Relaxed structures: NbMoGe4

Films of NbMoGe4 were cut with (100) or (110) faces. Each has the bulk's composition, and bare surfaces. Indices refer to the conventional cell of the ordered crystal (C2/m). On the tetragonal axes of the simpler crystal in which Nb and Mo aren't told apart, (100) is of the type {001} and (110) is of the type {101}. The in-plane lattice was held at the bulk's, and all atoms relaxed.

The (100) surface of NbMoGe4 (C2/m), 12.5 Å film, relaxed in r2SCAN:
18
Lattice="3.3465 0 0 0 6.7166 0 0 0 24.0539" pbc="T T F"
Ge 0 0.134 6.598
Ge 0 3.238 6.621
Nb 1.673 5.051 7.814
Mo 1.673 1.673 7.949
Ge 0 0.006 9.229
Ge 0 3.358 9.228
Ge 1.673 1.655 10.684
Ge 1.673 5.075 10.668
Mo 0 0.007 12.027
Nb 0 3.365 12.027
Ge 1.673 1.655 13.386
Ge 1.673 5.076 13.37
Ge 0 0.008 14.824
Ge 0 3.372 14.826
Mo 1.673 5.057 16.105
Nb 1.673 1.679 16.24
Ge 0 3.492 17.433
Ge 0 6.597 17.456

The (100) surface of NbMoGe4 (C2/m), 12.5 Å film, relaxed in PBEsol:
18
Lattice="3.3225 0 0 0 6.6703 0 0 0 24.0539" pbc="T T F"
Ge 0 0.128 6.599
Ge 0 3.221 6.623
Nb 1.661 5.016 7.818
Mo 1.661 1.662 7.95
Ge 0 0.004 9.233
Ge 0 3.336 9.235
Ge 1.661 1.643 10.682
Ge 1.661 5.038 10.667
Mo 0 0.007 12.027
Nb 0 3.342 12.027
Ge 1.661 1.646 13.387
Ge 1.661 5.04 13.372
Ge 0 0.009 14.821
Ge 0 3.348 14.819
Mo 1.661 5.022 16.104
Nb 1.661 1.668 16.236
Ge 0 3.463 17.431
Ge 0 6.556 17.455

The (110) surface of NbMoGe4 (C2/m), 9.3 Å film, relaxed in r2SCAN:
18
Lattice="6.7166 0.0013 0 -1.6748 4.4959 0 0 0 21.2583" pbc="T T F"
Ge 5.018 0.561 6.604
Ge 1.687 0.665 6.571
Nb 5.055 3.206 7.592
Mo 1.683 3.25 7.663
Ge 0.05 1.375 8.494
Ge 3.319 1.382 8.499
Ge 0.046 3.913 9.592
Ge 3.321 3.909 9.593
Mo 1.683 2.03 10.629
Nb 5.041 2.031 10.629
Ge 3.32 0.148 11.666
Ge 0.045 0.152 11.665
Ge 0.047 2.678 12.759
Ge 3.316 2.686 12.765
Mo 1.683 0.811 13.595
Nb 5.028 0.856 13.667
Ge 1.679 3.396 14.688
Ge 5.064 3.501 14.655

The (110) surface of NbMoGe4 (C2/m), 9.3 Å film, relaxed in PBEsol:
18
Lattice="6.6703 0.0007 0 -1.6637 4.4846 0 0 0 21.2583" pbc="T T F"
Ge 4.972 0.56 6.622
Ge 1.687 0.654 6.597
Nb 5.014 3.193 7.605
Mo 1.673 3.229 7.675
Ge 0.043 1.364 8.514
Ge 3.301 1.372 8.53
Ge 0.037 3.902 9.597
Ge 3.306 3.901 9.6
Mo 1.671 2.025 10.629
Nb 5.006 2.025 10.629
Ge 0.037 0.149 11.658
Ge 3.306 0.148 11.661
Ge 0.041 2.678 12.728
Ge 3.299 2.686 12.744
Mo 1.669 0.822 13.584
Nb 4.999 0.858 13.653
Ge 5.041 3.491 14.636
Ge 1.656 3.396 14.661
